Crystal record: LaSbRu2O6 (R3)

This crystal was modelled from LaBiRu2O6 (R3; itself made from BiFeO3 by substitution) by replacing Bi by Sb.

How was it computed?
The geometry is from PBE (VASP, 520 eV cutoff) under symmetry constraints. Values from the machine-learned potential MACE-MPA-0 follow a separate relaxation.

Computing times, on virtual CPUs of a shared server
Method | k-points | One run
PBE (VASP) | 7×7×7 | 2.6 min on 2 CPUs
revTPSS (VASP) | 7×7×7 | 5.6 min on 4 CPUs
MACE-MPA-0 | n/a | under 1 s on 1 CPU
One run is the wall time to compute the 10-atom cell from scratch, at fixed geometry with those k-points, plus any analysis of its bands, orbitals and charges, which differs between methods.

The density of states is a broadened average over interpolated bands, and can be 20% or more from the value at the Fermi level itself.

Where are the atoms?
The crystal is trigonal (R3). Its primitive cell in extended XYZ format, in Å:
10
Lattice="2.8598 1.6511 4.3839 -2.8598 1.6511 4.3839 0 -3.3022 4.3839" pbc="T T T"
O -2.339 0.204 5.897
O 1.347 1.924 5.897
O 0.993 -2.128 5.897
O -1.126 1.29 8.318
O 1.68 0.33 8.318
O -0.554 -1.62 8.318
Ru 0 0 2.895
Ru 0 0 9.473
La 0 0 6.274
Sb 0 0 13.071

What is known of its stability?
At 0 K, MACE-MPA-0 finds no imaginary vibration in a supercell of 80 atoms.

What does the calculation predict?
Property | PBE | MACE-MPA-0
Formation energy (eV/atom) | −1.526 | −1.663
Volume per atom (Å³) | 12.42 | 12.62
Bulk modulus (GPa) | n/a | 135
Density of states at E_F (states/eV per atom) | 0.69 | n/a

It has no band gap in PBE, and the states at the Fermi level are mainly Ru d.